Relaxed structures: TaIrSi2

Films of TaIrSi2 were cut with (010), (100) or (110) faces. Each has the bulk's composition, and bare surfaces. Indices refer to the conventional cell of the ordered crystal (Pmn21). The in-plane lattice was held at the bulk's, and all atoms relaxed.

The (010) surface of TaIrSi2 (Pmn21), 11.2 Å film, relaxed in PBE (VASP):
16
Lattice="5.0294 0 0 0 4.126 0 0 0 23.2057" pbc="T T F"
Si 4.873 0 6.625
Ta 2.373 0 7.177
Si 0.835 2.063 7.809
Ir 3.5 2.063 8.316
Ir 0.295 0 9.378
Si 2.895 0 9.727
Si 1.401 2.063 10.33
Ta 3.946 2.063 11.188
Ta 1.431 0 12.018
Si 3.915 0 12.876
Si 0.381 2.063 13.479
Ir 2.81 2.063 13.827
Ir 0.985 0 14.89
Si 3.35 0 15.397
Ta 4.887 2.063 16.029
Si 2.358 2.063 16.58

The (100) surface of TaIrSi2 (Pmn21), 10.3 Å film, relaxed in PBE (VASP):
20
Lattice="5.6015 0 0 0 5.0294 0 0 0 21.2383" pbc="T T F"
Si 1.939 0.647 6.423
Si 4.261 1.788 6.413
Ir 2.261 3.231 6.534
Ta 5.087 4.34 6.938
Ta 0.491 1.845 8.399
Si 3.598 3.152 8.571
Si 1.372 4.357 8.592
Ir 3.376 0.75 8.71
Si 1.766 0.762 10.619
Si 4.51 1.828 10.619
Ir 2.18 3.142 10.619
Ta 5.149 4.341 10.619
Ir 3.376 0.75 12.528
Si 1.372 4.357 12.646
Si 3.598 3.152 12.667
Ta 0.491 1.845 12.839
Ta 5.087 4.34 14.3
Ir 2.261 3.231 14.704
Si 1.939 0.647 14.816
Si 4.261 1.788 14.825

The (110) surface of TaIrSi2 (Pmn21), 10.0 Å film, relaxed in PBE (VASP):
24
Lattice="5.0294 0 0 0 6.9571 0 0 0 22.351" pbc="T T F"
Si 0.766 6.771 6.415
Si 4.489 1.794 6.949
Ir 3.263 6.643 6.997
Si 1.91 4.645 7.691
Ta 1.967 2.086 7.756
Ta 4.368 3.956 8.338
Ir 0.679 6.467 8.87
Si 3.256 6.609 9.315
Si 0.36 1.823 9.667
Ir 3.091 1.957 10.295
Ta 1.757 4.494 10.545
Si 4.27 3.995 11.001
Si 1.755 0.043 11.35
Ta 4.272 6.501 11.806
Ir 0.576 2.081 12.056
Si 2.875 2.216 12.684
Si 0.741 4.387 13.036
Ir 3.194 4.529 13.481
Ta 1.853 0.082 14.013
Ta 4.482 1.952 14.595
Si 4.425 6.35 14.66
Si 1.974 2.245 15.402
Ir 0.748 4.352 15.354
Si 3.281 4.225 15.936
